Relaxed structures: BiSb3SeTe5

A uniaxial stress strained a sheet of BiSb3SeTe5 in its plane, at right angles to a shortest lattice vector. Positive strain is tensile. The atoms and the rest of the lattice relaxed, so that the only stress is the imposed one.

A sheet of BiSb3SeTe5, +1% uniaxial strain in its plane, at right angles to a shortest lattice vector, relaxed in r2SCAN (VASP):
10
Lattice="7.5008 0 0 0 4.2722 0 0 0 20.5042" pbc="T T F"
Te 1.32 2.136 6.492
Se 4.892 0 6.752
Sb 2.582 0 8.114
Bi 6.183 2.136 8.304
Te 7.492 0 10.278
Te 3.731 2.136 10.278
Sb 5.042 0 12.167
Sb 1.239 2.136 12.394
Te 2.517 0 13.994
Te 6.256 2.136 13.951

A sheet of BiSb3SeTe5, +1% uniaxial strain in its plane, at right angles to a shortest lattice vector, relaxed in PBEsol (VASP):
10
Lattice="7.3973 0 0 0 4.2185 0 0 0 20.5042" pbc="T T F"
Te 1.297 2.109 6.536
Se 4.824 0 6.766
Sb 2.518 0 8.22
Bi 6.111 2.109 8.266
Te 0.018 0 10.271
Te 3.67 2.109 10.284
Sb 4.954 0 12.197
Sb 1.232 2.109 12.293
Te 6.169 2.109 13.939
Te 2.495 0 13.952

A sheet of BiSb3SeTe5, +2% uniaxial strain in its plane, at right angles to a shortest lattice vector, relaxed in r2SCAN (VASP):
10
Lattice="7.5751 0 0 0 4.2631 0 0 0 20.5042" pbc="T T F"
Te 1.324 2.132 6.504
Se 4.912 0 6.759
Sb 2.6 0 8.112
Bi 6.222 2.132 8.313
Te 7.553 0 10.274
Te 3.779 2.132 10.282
Sb 5.114 0 12.155
Sb 1.26 2.132 12.401
Te 6.346 2.132 13.941
Te 2.552 0 13.985

A sheet of BiSb3SeTe5, +2% uniaxial strain in its plane, at right angles to a shortest lattice vector, relaxed in PBEsol (VASP):
10
Lattice="7.4705 0 0 0 4.209 0 0 0 20.5042" pbc="T T F"
Te 1.294 2.104 6.554
Se 4.846 0 6.778
Sb 2.531 0 8.229
Bi 6.153 2.104 8.271
Te 0.013 0 10.267
Te 3.711 2.104 10.287
Sb 5.019 0 12.191
Sb 1.257 2.104 12.284
Te 2.538 0 13.936
Te 6.256 2.104 13.926

A sheet of BiSb3SeTe5, +4% uniaxial strain in its plane, at right angles to a shortest lattice vector, relaxed in r2SCAN (VASP):
10
Lattice="7.7236 0 0 0 4.2505 0 0 0 20.5042" pbc="T T F"
Te 1.346 2.125 6.527
Se 4.954 0 6.773
Sb 2.644 0 8.1
Bi 6.295 2.125 8.333
Te 7.662 0 10.264
Te 3.886 2.125 10.29
Sb 5.262 0 12.126
Sb 1.297 2.125 12.422
Te 6.526 2.125 13.919
Te 2.608 0 13.971

A sheet of BiSb3SeTe5, +4% uniaxial strain in its plane, at right angles to a shortest lattice vector, relaxed in PBEsol (VASP):
10
Lattice="7.617 0 0 0 4.1922 0 0 0 20.5042" pbc="T T F"
Te 1.292 2.096 6.587
Se 4.891 0 6.806
Sb 2.563 0 8.242
Bi 6.239 2.096 8.285
Te 7.616 0 10.261
Te 3.796 2.096 10.293
Sb 5.15 0 12.175
Sb 1.301 2.096 12.273
Te 2.618 0 13.903
Te 6.427 2.096 13.899

A sheet of BiSb3SeTe5, +4% uniaxial strain in its plane, at right angles to a shortest lattice vector, other dimensions held, relaxed in r2SCAN (VASP):
10
Lattice="7.7236 0 0 0 4.2831 0 0 0 20.5042" pbc="T T F"
Te 1.362 2.142 6.541
Se 4.966 0 6.784
Sb 2.656 0 8.105
Bi 6.302 2.142 8.34
Te 7.658 0 10.263
Te 3.89 2.142 10.291
Sb 5.254 0 12.119
Sb 1.286 2.142 12.416
Te 6.515 2.142 13.908
Te 2.591 0 13.957

A sheet of BiSb3SeTe5, +4% uniaxial strain in its plane, at right angles to a shortest lattice vector, other dimensions held, relaxed in PBEsol (VASP):
10
Lattice="7.617 0 0 0 4.2299 0 0 0 20.5042" pbc="T T F"
Te 1.31 2.115 6.604
Se 4.905 0 6.822
Sb 2.575 0 8.25
Bi 6.249 2.115 8.294
Te 7.614 0 10.261
Te 3.797 2.115 10.293
Sb 5.14 0 12.166
Sb 1.291 2.115 12.265
Te 2.6 0 13.887
Te 6.413 2.115 13.883
